Computed properties of CaMgAuIn (C2/m)

The starting structure is a calculated one from the Open Quantum Materials Database.

Our DFT code relaxed the cell in r2SCAN, with our DFT code's soft PAW datasets, plane waves to 500 eV, Gaussian smearing of 0.1 eV. A copy was also relaxed with PBEsol (our DFT code) and the machine-learned potential PET-OMAD-S.

Computing times, on virtual CPUs of a shared AMD EPYC server
Method | k-points | One run
r2SCAN (our DFT code) | 9×9×5 | 2.1 min on 1 CPU
r2SCAN (VASP) | 9×9×5 | not given
PBEsol (our DFT code) | 9×9×5 | 78 s on 1 CPU
rMS-RPBEl (VASP) | 9×9×5 | not given
r2SCAN+SOC (our DFT code) | 9×9×5 | 70 s on 4 CPUs
HSE06 (our DFT code) | 9×9×5 | 3.4 min on 12 CPUs
HSE12s+SOC (our DFT code) | 9×9×5 | 5.7 min on 16 CPUs
PET-OMAD-S | n/a | under 1 s on 1 CPU
One run is the wall time to compute the 8-atom cell from scratch, at fixed geometry with those k-points, plus any analysis of its bands, orbitals and charges, which differs between methods.

The density of states is a broadened average over interpolated bands, and can be 20% or more from the value at the Fermi level itself.

The crystal is monoclinic (C2/m). Its primitive cell in POSCAR format:
CaMgAuIn
1.0
5.282 -2.2599 -0.0448
5.282 2.2599 -0.0448
-0.1469 0 7.9726
Mg Ca In Au
2 2 2 2
Direct
0.3453 0.3453 0.0586
0.6547 0.6547 0.9414
0.0631 0.0631 0.2555
0.9369 0.9369 0.7445
0.3584 0.3584 0.4452
0.6416 0.6416 0.5548
0.2248 0.2248 0.7532
0.7752 0.7752 0.2468

At 0 K, PBEsol finds no imaginary vibration at the zone centre.

Formation energy (eV/atom): r2SCAN gives −0.600, PBEsol gives −0.556, PET-OMAD-S gives −0.550
Volume per atom (Å³): r2SCAN gives 23.79, PBEsol gives 23.26, PET-OMAD-S gives 23.24
Bulk modulus (GPa): PBEsol gives 55, PET-OMAD-S gives 52
Density of states at E_F (states/eV per atom): r2SCAN gives 0.41, PBEsol gives 0.44
Shear modulus (GPa): PBEsol gives 24, PET-OMAD-S gives 22
Debye temperature from elasticity (K): PBEsol gives 220, PET-OMAD-S gives 213
Highest phonon at Γ (cm⁻¹): PBEsol gives 253, PET-OMAD-S gives 249

It has no band gap in r2SCAN. It has none in HSE06 or HSE12s+SOC either.